Crystal record: RbBr2I (P4/mmm)

This crystal was modelled from CsBr2Cl (P4/mmm; itself made from CsBr2F by substitution) by replacing Cs by Rb, then replacing Cl by I.

Structure relaxed by PBEsol in the program VASP. Also run on that structure: G0W0@LDA (ABINIT) and TPSS (Quantum ESPRESSO). Relaxed separately: the machine-learned potential PET-MAD-S 1.6.

Computing times, on virtual CPUs of a shared server
Method | k-points | One run
PBEsol (VASP) | 7×7×4 | not given
TPSS (Quantum ESPRESSO) | 7×7×4 | 22 min on 4 CPUs
HSE06 (PySCF) | 4×4×2 | not given
G0W0@LDA (ABINIT) | 3×3×2 | not given
PET-MAD-S 1.6 | n/a | under 1 s on 1 CPU
One run is the wall time to compute the 4-atom cell from scratch, at fixed geometry with those k-points, plus any analysis of its bands, orbitals and charges, which differs between methods.

A machine-learned potential finds that this structure, once disturbed, distorts and gains at least 107 meV per atom. The G0W0@LDA gap is rough, as its k-mesh is coarse. Spin-orbit coupling is left out of the properties listed below, though the crystal holds I. The formation energy's elemental references include the Br2 molecule and the I2 molecule.

The crystal is tetragonal (P4/mmm). Its primitive cell in extended XYZ format, in Å:
4
Lattice="5.0898 0 0 0 5.0898 0 0 0 8.5705" pbc="T T T"
I 2.545 2.545 0
Br 2.545 2.545 3.07
Br 2.545 2.545 5.501
Rb 0 0 0

Rb has 4 I at 3.60 Å.

Band gap (eV): PBEsol gives 1.18, G0W0@LDA gives 2.40, TPSS gives 1.32
Formation energy (eV/atom): PBEsol gives −0.944, PET-MAD-S 1.6 gives −0.992
Volume per atom (Å³): PBEsol gives 55.51, PET-MAD-S 1.6 gives 57.13
Highest TO phonon at Γ (cm⁻¹): PBEsol gives 224, PET-MAD-S 1.6 gives 235

In PBEsol the gap is indirect; the valence edge is mainly I p and Br p; the conduction edge is mainly Br p.

At 0 K, PBEsol finds it unstable, with imaginary vibration at the zone centre (down to 31i cm⁻¹).